Relaxed structures from a DFT study of interstitial B in Ga2O3 (R-3c)

They can include metastable forms and reference structures, such as a clean host or a free molecule. Learned potentials proposed many of the starting structures, and made any amorphous part.

A periodic cell (BGa32O48, charge +2, net moment 1 μB), relaxed in DD-RSH-CAM:
81
Lattice="-4.9855 -8.6352 0 -9.971 0 0 -4.9855 -2.8784 -8.9624" pbc="T T T"
Ga -7.477 -4.32 -8.811
Ga -9.958 -8.662 -8.636
Ga -14.984 -8.636 -8.636
Ga -12.448 -4.296 -8.636
O -13.977 -10.053 -7.86
O -9.235 -7.079 -7.859
O -14.179 -4.459 -7.86
O -8.985 -10.085 -7.837
O -16.702 -8.766 -7.836
O -11.714 -8.759 -7.824
O -14.194 -7.062 -7.824
O -11.482 -5.767 -7.824
O -6.55 -5.709 -7.784
O -9.139 -4.427 -7.778
O -6.74 -2.817 -7.786
O -11.704 -2.74 -7.836
Ga -7.511 -7.235 -7.041
Ga -4.938 -2.892 -7.042
Ga -9.986 -2.833 -7.04
Ga -12.464 -7.198 -6.938
Ga -17.45 -10.078 -6.403
Ga -12.46 -9.987 -6.428
Ga -14.883 -5.807 -6.428
Ga -10.051 -5.801 -6.426
Ga -7.482 -4.321 -5.876
O -8.291 -5.976 -5.703
O -5.644 -4.198 -5.708
O -8.504 -2.789 -5.703
O -15.72 -10.193 -5.592
O -10.751 -10.236 -5.572
O -13.243 -8.482 -5.571
O -8.245 -8.524 -5.593
O -15.95 -7.164 -5.571
O -10.966 -7.231 -5.569
O -13.185 -5.886 -5.571
O -10.693 -4.199 -5.571
O -13.43 -2.883 -5.592
Ga -9.97 -8.667 -4.758
Ga -14.983 -8.625 -4.758
Ga -12.441 -4.305 -4.758
Ga -7.496 -7.174 -4.214
Ga -9.943 -2.876 -4.213
Ga -4.998 -2.907 -4.215
Ga -12.464 -7.198 -4.135
B -7.478 -4.318 -3.681
O -6.504 -8.607 -3.364
O -9.203 -7.305 -3.357
O -4.03 -4.32 -3.358
O -11.679 -3.017 -3.363
O -9.204 -1.329 -3.357
O -4.253 -1.33 -3.363
O -11.49 -8.666 -3.334
O -14.22 -7.306 -3.333
O -11.682 -5.618 -3.333
O -6.811 -5.539 -3.275
O -8.87 -4.286 -3.275
O -6.754 -3.128 -3.278
Ga -2.493 -1.441 -2.613
Ga -9.96 -5.779 -2.493
Ga -4.974 -5.739 -2.493
Ga -7.503 -1.442 -2.494
Ga -9.989 -8.653 -1.944
Ga -14.962 -8.615 -1.944
Ga -12.442 -4.327 -1.943
Ga -7.479 -4.322 -1.366
O -13.222 -8.769 -1.12
O -8.242 -8.775 -1.138
O -10.728 -7.073 -1.12
O -5.77 -7.063 -1.095
O -13.444 -5.757 -1.119
O -10.706 -4.432 -1.095
O -3.243 -2.757 -1.136
O -5.959 -1.469 -1.093
O -10.953 -1.434 -1.137
O -8.48 -5.793 -1.045
O -5.705 -4.454 -1.046
O -8.252 -2.72 -1.046
Ga -7.496 -7.251 -0.253
Ga -12.465 -7.199 -0.303
Ga -4.934 -2.873 -0.253
Ga -10.005 -2.84 -0.254

A periodic cell (BGa32O48, charge +1), relaxed in DD-RSH-CAM:
81
Lattice="-4.9855 -8.6352 0 -9.971 0 0 -4.9855 -2.8784 -8.9624" pbc="T T T"
Ga -7.478 -4.321 -8.77
Ga -9.966 -8.659 -8.639
Ga -14.98 -8.632 -8.64
Ga -12.446 -4.304 -8.639
O -13.987 -10.053 -7.88
O -9.23 -7.088 -7.878
O -14.173 -4.451 -7.88
O -8.983 -10.081 -7.837
O -16.7 -8.769 -7.836
O -11.715 -8.759 -7.818
O -14.192 -7.063 -7.819
O -11.483 -5.769 -7.818
O -6.522 -5.734 -7.834
O -9.178 -4.441 -7.831
O -6.734 -2.782 -7.834
O -11.708 -2.741 -7.836
Ga -7.506 -7.231 -7.056
Ga -4.945 -2.889 -7.059
Ga -9.985 -2.841 -7.058
Ga -12.464 -7.198 -6.951
Ga -17.45 -10.077 -6.394
Ga -12.47 -9.996 -6.446
Ga -14.883 -5.796 -6.447
Ga -10.04 -5.806 -6.444
O -8.293 -6.027 -5.758
O -5.596 -4.175 -5.765
O -8.549 -2.763 -5.761
O -15.73 -10.183 -5.587
O -10.764 -10.242 -5.57
O -13.245 -8.481 -5.577
O -8.249 -8.538 -5.588
O -10.966 -7.235 -5.575
O -15.948 -7.15 -5.569
O -13.182 -5.885 -5.577
Ga -7.479 -4.321 -5.648
O -10.682 -4.208 -5.57
O -13.415 -2.878 -5.586
Ga -9.971 -8.671 -4.762
Ga -14.986 -8.622 -4.763
Ga -12.437 -4.303 -4.763
Ga -7.498 -7.151 -4.21
Ga -9.925 -2.884 -4.213
Ga -5.014 -2.919 -4.214
Ga -12.464 -7.198 -4.144
B -7.477 -4.311 -3.714
O -6.507 -8.603 -3.364
O -9.21 -7.299 -3.358
O -4.031 -4.328 -3.36
O -11.675 -3.017 -3.363
O -9.196 -1.327 -3.358
O -4.255 -1.334 -3.364
O -11.492 -8.664 -3.339
O -14.218 -7.306 -3.338
O -11.682 -5.62 -3.338
O -6.826 -5.568 -3.164
O -8.886 -4.256 -3.168
O -6.722 -3.128 -3.168
Ga -2.494 -1.44 -2.596
Ga -9.957 -5.762 -2.486
Ga -4.988 -5.744 -2.486
Ga -7.491 -1.45 -2.485
Ga -14.959 -8.622 -1.949
Ga -9.986 -8.646 -1.949
Ga -12.45 -4.327 -1.949
Ga -7.479 -4.324 -1.448
O -13.222 -8.764 -1.122
O -8.242 -8.777 -1.145
O -10.733 -7.075 -1.122
O -5.753 -7.072 -1.088
O -13.44 -5.76 -1.12
O -10.722 -4.442 -1.089
O -3.241 -2.756 -1.144
O -5.961 -1.45 -1.087
O -10.955 -1.434 -1.144
O -8.485 -5.787 -1.025
O -5.707 -4.46 -1.024
O -8.244 -2.72 -1.025
Ga -12.464 -7.199 -0.302
Ga -7.491 -7.248 -0.268
Ga -4.939 -2.868 -0.267
Ga -10.005 -2.847 -0.268

A periodic cell (BGa32O48, net moment 1 μB), relaxed in DD-RSH-CAM:
81
Lattice="-4.9855 -8.6352 0 -9.971 0 0 -4.9855 -2.8784 -8.9624" pbc="T T T"
Ga -14.973 -8.634 -8.737
Ga -12.465 -4.316 -8.673
Ga -9.971 -8.62 -8.618
Ga -7.477 -4.329 -8.63
O -14.004 -10.059 -7.928
O -16.694 -8.763 -7.882
O -11.745 -8.771 -7.869
O -14.236 -7.07 -7.886
O -14.2 -4.458 -7.877
O -11.734 -2.709 -7.909
O -8.996 -10.066 -7.836
O -9.223 -7.064 -7.756
O -11.543 -5.764 -7.787
O -6.543 -5.771 -7.766
O -9.229 -4.428 -7.848
O -6.709 -2.754 -7.847
Ga -9.985 -2.847 -7.103
Ga -7.49 -7.254 -7
Ga -12.55 -7.237 -7.017
Ga -4.976 -2.874 -7.027
Ga -12.452 -10.018 -6.486
Ga -17.464 -10.062 -6.439
Ga -14.991 -5.763 -6.449
Ga -10.299 -5.701 -6.297
O -11.004 -3.904 -5.72
O -8.461 -2.781 -5.737
O -10.742 -10.196 -5.602
O -15.737 -10.1 -5.634
O -13.299 -8.52 -5.64
O -8.232 -8.478 -5.613
O -11.126 -7.354 -5.614
O -15.932 -7.196 -5.583
O -13.276 -5.888 -5.616
O -5.67 -4.149 -5.625
O -13.483 -2.829 -5.601
O -7.943 -5.767 -5.196
Ga -14.964 -8.61 -4.774
Ga -9.967 -8.642 -4.778
Ga -12.565 -4.31 -4.761
Ga -7.335 -3.998 -4.844
B -9.204 -5.4 -4.621
Ga -10.116 -2.769 -4.315
Ga -12.493 -7.255 -4.206
Ga -4.925 -2.857 -4.173
Ga -7.362 -7.188 -4.043
O -8.994 -4.223 -3.781
O -11.826 -5.659 -3.359
O -6.672 -3.004 -3.361
O -9.232 -1.336 -3.381
O -11.503 -8.689 -3.344
O -6.474 -8.67 -3.31
O -9.143 -7.567 -3.314
O -14.196 -7.361 -3.349
O -4.014 -4.315 -3.342
O -11.735 -3.003 -3.337
O -4.213 -1.38 -3.31
O -6.628 -5.653 -3.133
Ga -10.073 -5.983 -2.604
Ga -4.903 -5.797 -2.469
Ga -7.51 -1.473 -2.54
Ga -2.491 -1.469 -2.48
Ga -9.967 -8.752 -1.932
Ga -14.965 -8.67 -1.93
Ga -7.361 -4.399 -1.867
Ga -12.452 -4.324 -1.941
O -10.747 -7.121 -1.173
O -8.472 -5.781 -1.174
O -10.715 -4.473 -1.162
O -8.23 -2.833 -1.193
O -13.229 -8.811 -1.128
O -8.222 -8.819 -1.093
O -5.715 -7.114 -1.062
O -13.434 -5.769 -1.107
O -3.231 -2.786 -1.069
O -10.938 -1.483 -1.1
O -5.976 -1.498 -1.08
O -5.686 -4.437 -1.008
Ga -12.477 -7.221 -0.304
Ga -7.482 -7.22 -0.319
Ga -9.95 -2.912 -0.329
Ga -4.939 -2.883 -0.189

A periodic cell (BGa32O48, charge -1), relaxed in DD-RSH-CAM:
81
Lattice="-4.9855 -8.6352 0 -9.971 0 0 -4.9855 -2.8784 -8.9624" pbc="T T T"
Ga -14.939 -8.62 -8.657
Ga -9.98 -8.573 -8.72
Ga -12.451 -4.332 -8.678
Ga -7.47 -4.335 -8.729
O -9.022 -10.002 -7.992
O -13.962 -10.076 -7.858
O -11.708 -8.744 -7.87
O -9.184 -7.044 -7.861
O -6.497 -5.742 -7.859
O -14.232 -4.458 -7.921
O -9.17 -4.452 -7.903
O -11.613 -2.81 -7.944
O -6.772 -2.74 -7.898
O -16.663 -8.731 -7.79
O -14.197 -7.068 -7.838
O -11.47 -5.756 -7.841
Ga -5.036 -2.739 -7.338
Ga -12.473 -7.194 -7.021
Ga -7.454 -7.111 -6.996
Ga -9.927 -2.923 -7.026
Ga -9.928 -5.829 -6.474
Ga -12.486 -10.052 -6.414
Ga -14.955 -5.672 -6.37
Ga -17.193 -9.799 -6.298
O -4.126 -3.211 -5.856
O -10.807 -10.155 -5.617
O -15.455 -10.122 -5.579
O -13.178 -8.489 -5.587
O -8.232 -8.365 -5.578
O -15.904 -7.186 -5.593
O -10.924 -7.214 -5.601
O -13.195 -5.956 -5.617
O -8.247 -5.917 -5.603
O -10.455 -4.257 -5.619
B -12.86 -2.861 -5.604
O -8.415 -2.86 -5.6
O -5.971 -4.385 -5.454
Ga -9.96 -8.692 -4.788
Ga -12.181 -4.502 -4.786
Ga -7.629 -4.362 -4.757
Ga -14.881 -8.553 -4.739
Ga -12.424 -7.246 -4.204
Ga -7.476 -7.192 -4.163
Ga -5.13 -3.028 -4.222
Ga -9.925 -2.8 -4.168
O -4.205 -1.387 -3.476
O -6.48 -8.642 -3.375
O -14.16 -7.324 -3.355
O -11.663 -5.659 -3.376
O -11.461 -8.639 -3.336
O -9.216 -7.331 -3.328
O -6.759 -5.681 -3.259
O -8.997 -4.314 -3.337
O -4.054 -4.327 -3.29
O -6.768 -3.014 -3.311
O -9.161 -1.275 -3.308
O -11.538 -2.963 -3.169
Ga -2.497 -1.441 -2.573
Ga -9.953 -5.76 -2.49
Ga -4.981 -5.765 -2.538
Ga -7.452 -1.439 -2.501
Ga -9.974 -8.611 -1.958
Ga -12.473 -4.287 -1.967
Ga -14.946 -8.647 -1.944
Ga -7.467 -4.319 -1.94
O -8.237 -8.76 -1.174
O -5.751 -7.074 -1.15
O -5.933 -1.449 -1.169
O -13.208 -8.766 -1.114
O -10.732 -7.056 -1.11
O -13.403 -5.743 -1.137
O -8.464 -5.748 -1.107
O -10.728 -4.467 -1.089
O -5.743 -4.433 -1.085
O -8.22 -2.763 -1.103
O -3.248 -2.736 -1.136
O -10.939 -1.406 -1.082
Ga -12.463 -7.206 -0.262
Ga -7.488 -7.189 -0.316
Ga -9.964 -2.881 -0.285
Ga -4.97 -2.851 -0.312

A periodic cell (BGa32O48, net moment 1 μB), relaxed in DD-RSH-CAM:
81
Lattice="-4.9855 -8.6352 0 -9.971 0 0 -4.9855 -2.8784 -8.9624" pbc="T T T"
Ga -7.478 -4.321 -8.764
Ga -9.966 -8.659 -8.639
Ga -14.979 -8.631 -8.639
Ga -12.447 -4.304 -8.639
O -13.988 -10.053 -7.88
O -9.232 -7.089 -7.877
O -14.172 -4.451 -7.878
O -8.986 -10.083 -7.839
O -16.699 -8.767 -7.836
O -11.712 -8.76 -7.814
O -14.195 -7.065 -7.815
O -11.486 -5.767 -7.817
O -6.518 -5.742 -7.842
O -9.187 -4.441 -7.84
O -6.731 -2.776 -7.839
O -11.708 -2.741 -7.835
Ga -7.507 -7.229 -7.059
Ga -4.947 -2.891 -7.06
Ga -9.982 -2.842 -7.059
Ga -12.464 -7.198 -6.951
Ga -17.45 -10.078 -6.395
Ga -12.466 -9.995 -6.446
Ga -14.885 -5.8 -6.446
Ga -10.041 -5.803 -6.446
O -8.291 -6.027 -5.76
O -5.596 -4.176 -5.766
O -8.547 -2.762 -5.76
O -15.73 -10.182 -5.589
O -10.762 -10.242 -5.567
O -13.244 -8.482 -5.576
O -8.25 -8.539 -5.59
O -10.965 -7.232 -5.572
O -15.946 -7.15 -5.563
O -13.184 -5.886 -5.575
Ga -7.479 -4.321 -5.64
O -10.683 -4.207 -5.566
O -13.415 -2.877 -5.586
Ga -9.97 -8.671 -4.763
Ga -14.986 -8.622 -4.763
Ga -12.437 -4.303 -4.763
Ga -7.496 -7.154 -4.209
Ga -9.926 -2.884 -4.21
Ga -5.013 -2.917 -4.211
Ga -12.464 -7.198 -4.142
B -7.478 -4.314 -3.71
O -6.506 -8.606 -3.366
O -9.207 -7.296 -3.357
O -4.035 -4.328 -3.362
O -11.676 -3.017 -3.364
O -9.196 -1.328 -3.358
O -4.256 -1.33 -3.364
O -11.491 -8.664 -3.34
O -14.218 -7.307 -3.337
O -11.684 -5.619 -3.337
O -6.829 -5.564 -3.163
O -8.883 -4.256 -3.163
O -6.723 -3.129 -3.168
Ga -2.494 -1.441 -2.598
Ga -9.957 -5.763 -2.487
Ga -4.988 -5.744 -2.488
Ga -7.491 -1.45 -2.487
Ga -14.958 -8.622 -1.948
Ga -9.986 -8.646 -1.949
Ga -12.449 -4.327 -1.949
Ga -7.478 -4.322 -1.447
O -13.22 -8.764 -1.124
O -8.24 -8.779 -1.147
O -10.734 -7.074 -1.124
O -5.754 -7.069 -1.094
O -13.438 -5.76 -1.122
O -10.717 -4.444 -1.094
O -3.241 -2.755 -1.146
O -5.964 -1.451 -1.092
O -10.954 -1.432 -1.142
O -8.484 -5.789 -1.021
O -5.704 -4.459 -1.023
O -8.248 -2.717 -1.023
Ga -7.49 -7.25 -0.267
Ga -12.465 -7.199 -0.302
Ga -4.938 -2.866 -0.266
Ga -10.008 -2.847 -0.266

A periodic cell (BGa32O48, charge +2, net moment 1 μB), relaxed in DD-RSH-CAM:
81
Lattice="-4.9855 -8.6352 0 -9.971 0 0 -4.9855 -2.8784 -8.9624" pbc="T T T"
Ga -7.479 -4.321 -8.942
Ga -15.014 -8.667 -8.638
Ga -9.917 -8.671 -8.638
Ga -12.462 -4.256 -8.637
O -13.97 -10.067 -7.839
O -8.972 -10.102 -7.841
O -11.652 -8.889 -7.807
O -16.724 -8.767 -7.839
O -14.34 -7.051 -7.809
O -9.228 -7.066 -7.837
O -6.629 -5.653 -7.768
O -11.401 -5.647 -7.808
O -14.195 -4.458 -7.837
O -9.055 -4.385 -7.764
O -6.748 -2.911 -7.77
O -11.696 -2.72 -7.839
Ga -7.508 -7.236 -7.025
Ga -4.939 -2.886 -7.026
Ga -9.991 -2.835 -7.025
Ga -12.464 -7.198 -6.922
Ga -17.45 -10.077 -6.416
Ga -12.47 -10.009 -6.39
Ga -14.895 -5.789 -6.389
Ga -10.029 -5.799 -6.388
Ga -7.482 -4.32 -6.314
O -8.267 -5.89 -5.667
O -5.729 -4.22 -5.669
O -8.444 -2.853 -5.666
O -10.742 -10.251 -5.582
O -15.706 -10.194 -5.607
O -13.243 -8.479 -5.577
O -8.252 -8.511 -5.608
O -15.968 -7.164 -5.58
O -10.969 -7.232 -5.573
O -13.182 -5.888 -5.576
O -10.685 -4.183 -5.582
O -13.438 -2.894 -5.606
Ga -9.97 -8.674 -4.766
Ga -14.989 -8.62 -4.766
Ga -12.433 -4.301 -4.765
Ga -7.505 -7.131 -4.229
Ga -9.902 -2.89 -4.229
Ga -5.03 -2.936 -4.23
Ga -12.464 -7.198 -4.11
O -6.51 -8.597 -3.394
O -9.206 -7.299 -3.365
B -7.478 -4.318 -3.365
O -4.033 -4.326 -3.366
O -11.668 -3.017 -3.392
O -9.198 -1.329 -3.366
O -4.259 -1.34 -3.393
O -11.495 -8.679 -3.341
O -14.229 -7.295 -3.339
O -11.668 -5.616 -3.34
O -6.791 -5.514 -3.347
O -8.858 -4.316 -3.347
O -6.786 -3.124 -3.347
Ga -2.493 -1.44 -2.695
Ga -9.922 -5.749 -2.483
Ga -5.019 -5.72 -2.484
Ga -7.496 -1.488 -2.483
Ga -14.948 -8.612 -1.966
Ga -9.998 -8.644 -1.966
Ga -12.446 -4.34 -1.965
O -8.239 -8.762 -1.175
O -3.255 -2.761 -1.173
O -10.943 -1.443 -1.174
O -13.22 -8.768 -1.115
O -10.729 -7.073 -1.116
O -5.772 -7.081 -1.111
O -13.444 -5.759 -1.114
O -10.72 -4.423 -1.111
O -5.945 -1.462 -1.109
O -8.488 -5.795 -1.038
O -5.699 -4.459 -1.039
O -8.25 -2.711 -1.038
Ga -7.48 -4.322 -0.54
Ga -7.497 -7.259 -0.261
Ga -12.464 -7.199 -0.315
Ga -4.927 -2.87 -0.262
Ga -10.012 -2.835 -0.261
